Relaxed structures: Ta2Co

The amount of Fe in strained Ta2Co was varied, by putting it in place of one Co atom in cells of 24 and 12 atoms. In each cell the atoms and the lattice normal to the strained plane relaxed.

Ta2Co (I4/mcm), under -1% of biaxial strain in the (001) plane, relaxed in PBE (VASP):
{"group": "I4/mcm", "cell": {"a": 6.065, "c": 5.015}, "sites": [["Co", "4a", 0, 0, 0.25], ["Ta", "8h", 0.1612, 0.3388, 0.5]]}

Ta2Co (I4/mcm), under -1% of biaxial strain in the (001) plane, relaxed in LAK (VASP):
{"group": "I4/mcm", "cell": {"a": 6.065, "c": 5.109}, "sites": [["Co", "4a", 0, 0, 0.25], ["Ta", "8h", 0.1623, 0.3377, 0.5]]}

Fe substituting for Co in Ta2Co (I4/mcm), under -1% of biaxial strain in the (001) plane, 12.5% Fe, relaxed in PBE (VASP):
{"group": "I422", "cell": {"a": 8.577, "c": 10.055}, "sites": [["Co", "2b", 0, 0, 0.5], ["Co", "4c", 0, 0.5, 0], ["Co", "4d", 0, 0.5, 0.25], ["Co", "4e", 0, 0, 0.2515], ["Fe", "2a", 0, 0, 0], ["Ta", "16k", 0.0882, 0.2492, 0.8749], ["Ta", "16k", 0.0888, 0.2501, 0.3752]]}

Fe substituting for Co in Ta2Co (I4/mcm), under -1% of biaxial strain in the (001) plane, 25% Fe, relaxed in PBE (VASP):
{"group": "P422", "cell": {"a": 6.065, "c": 5.044}, "sites": [["Co", "1b", 0, 0, 0.5], ["Co", "1c", 0.5, 0.5, 0], ["Co", "1d", 0.5, 0.5, 0.5], ["Fe", "1a", 0, 0, 0], ["Ta", "8p", 0.1612, 0.3375, 0.2499]]}

Fe substituting for Co in Ta2Co (I4/mcm), under -1% of biaxial strain in the (001) plane, 25% Fe, relaxed in LAK (VASP):
{"group": "P422", "cell": {"a": 6.065, "c": 5.148}, "sites": [["Co", "1b", 0, 0, 0.5], ["Co", "1c", 0.5, 0.5, 0], ["Co", "1d", 0.5, 0.5, 0.5], ["Fe", "1a", 0, 0, 0], ["Ta", "8p", 0.1625, 0.3357, 0.2496]]}
